Computed properties of Ba2SnPbZr4O12 (Amm2)

Ba2SnPbZr4O12 was derived from BaPbZr2O6 (Pmm2; itself made from BaTiO3 by substitution) by replacing 50% of the Pb by Sn in an ordered pattern.

Method
VASP relaxed the cell in r2SCAN, with PBE PAW potentials (O, Zr_sv, Sn_d, Ba_sv_GW, Pb_d), a 520 eV cutoff, Gaussian smearing of 0.02 eV. That geometry also served for the hybrid HSE06 (VASP). A copy was also relaxed with PBEsol (VASP).

Computing times, on virtual CPUs of a shared Intel Xeon server
Method | k-points | One run
r2SCAN (VASP) | 3×3×3 | not given
r2SCAN (GPAW) | 3×3×3 | 16 min on 8 CPUs
PBEsol (VASP) | 3×3×3 | not given
SCAN (VASP) | 3×3×3 | not given
HSE06 (VASP) | 2×2×1 | not given
One run is the wall time to compute the 20-atom cell from scratch, at fixed geometry with those k-points, plus any analysis of its bands, orbitals and charges, which differs between methods.

Spin-orbit coupling is left out of the properties listed below, though the crystal holds Pb.

Structure
data_Ba2SnPbZr4O12
_symmetry_space_group_name_H-M 'Amm2'
_symmetry_Int_Tables_number 38
_cell_length_a 8.325
_cell_length_b 8.363
_cell_length_c 8.456
_cell_angle_alpha 90
_cell_angle_beta 90
_cell_angle_gamma 90
loop_
_atom_site_label
_atom_site_fract_x
_atom_site_fract_y
_atom_site_fract_z
O1 0.27 0 0.7806
O2 0.2132 0 0.2648
O3 0 0.2603 0.251
O4 0.2623 0.2614 0.0314
O5 0.5 0.2212 0.2805
Zr1 0.2498 0.253 0.2934
Ba1 0.5 0 0.0419
Ba2 0.5 0 0.5398
Sn1 0 0 0.1078
Pb1 0 0 0.5774

Properties
Property | r2SCAN | HSE06 | PBEsol
Band gap (eV) | 3.23 | 3.97 | 2.90
Formation energy (eV/atom) | −3.180 | n/a | −2.988
Volume per atom (Å³) | 14.72 | n/a | 14.43

In r2SCAN the gap is indirect; the valence edge is mainly O p and Sn s; the conduction edge is mainly Zr d.

Stability
At 0 K, PBEsol finds it unstable, with imaginary vibration at the zone centre (down to 59i cm⁻¹).